Crystal record: Ca5Mg3C16 (Fmmm)

This crystal was built from MgC2 (P42/mnm) by replacing 62.5% of the Mg by Ca in an ordered pattern.

Method
HSE06: hybrid DFT (VASP), gave the structure
r2SCAN: meta-GGA DFT (VASP), relaxed for itself

Computing times, on virtual CPUs of a shared Intel Xeon server
Method | k-points | One run
HSE06 (VASP) | 2×2×2 | not given
r2SCAN (VASP) | 4×4×4 | not given
GLLB-SC (GPAW) | 4×4×4 | 7.6 min on 2 CPUs
mTASK (VASP) | 4×4×4 | not given
r2SCAN0 (VASP) | 2×2×2 | not given
One run is the wall time to compute the 24-atom cell from scratch, at fixed geometry with those k-points, plus any analysis of its bands, orbitals and charges, which differs between methods. Semilocal runs correct the energies, forces and stresses of HSE06 (VASP) for a coarse k-mesh, and a single run's time leaves them out.

A machine-learned potential finds that this structure, once disturbed, distorts and gains at least 32 meV per atom. The formation energy's elemental references include diamond-cubic C. The HSE06 k-mesh is coarse, which can put its gap about 0.05 eV off.

Structure
The crystal is orthorhombic (Fmmm). Its primitive cell in POSCAR format:
Ca5Mg3C16
1.0
4.0333 4.0333 5.2431
-4.4478 4.4478 -5.2431
-4.4478 4.4478 5.2431
C Ca Mg
16 5 3
Direct
0.4211 0.2106 0.7894
0.3618 0.6809 0.3191
0.8905 0.1865 0.296
0.8905 0.704 0.8135
0.6382 0.3191 0.6809
0.5789 0.7894 0.2106
0.1095 0.296 0.1865
0.1095 0.8135 0.704
0.5 0.2004 0.2004
0.5 0.7004 0.7004
0 0.2069 0.6939
0 0.6939 0.2069
0.5 0.7996 0.7996
0.5 0.2997 0.2997
0 0.7931 0.3061
0 0.3061 0.7931
0 0 0
0.5 0 0
0.5 0.5 0.5
0 0 0.5
0 0.5 0
0 0.5 0.5
0.5 0 0.5
0.5 0.5 0

Properties
Band gap (eV): HSE06 gives 3.28, r2SCAN gives 2.29
Formation energy (eV/atom): HSE06 gives 0.148, r2SCAN gives −0.003
Volume per atom (Å³): HSE06 gives 15.68, r2SCAN gives 15.65
Harmonic-mean electron mass (m_e): r2SCAN gives 0.487

In HSE06 the gap is indirect; the conduction edge is mainly C p and Ca d. r2SCAN0 typically makes a semiconductor's gap 0.7 eV too wide. The hybrid r2SCAN0 in the program VASP disagrees on the band gap, giving 4.21 eV. The machine-learned potential PET-OMAD-S disagrees on the formation energy, giving 0.268 eV/atom.

Stability
At 0 K, the machine-learned potential PET-OMAD-S finds it unstable, with imaginary vibration at the zone centre (down to 158i cm⁻¹). In HSE06 it is unstable against its elements.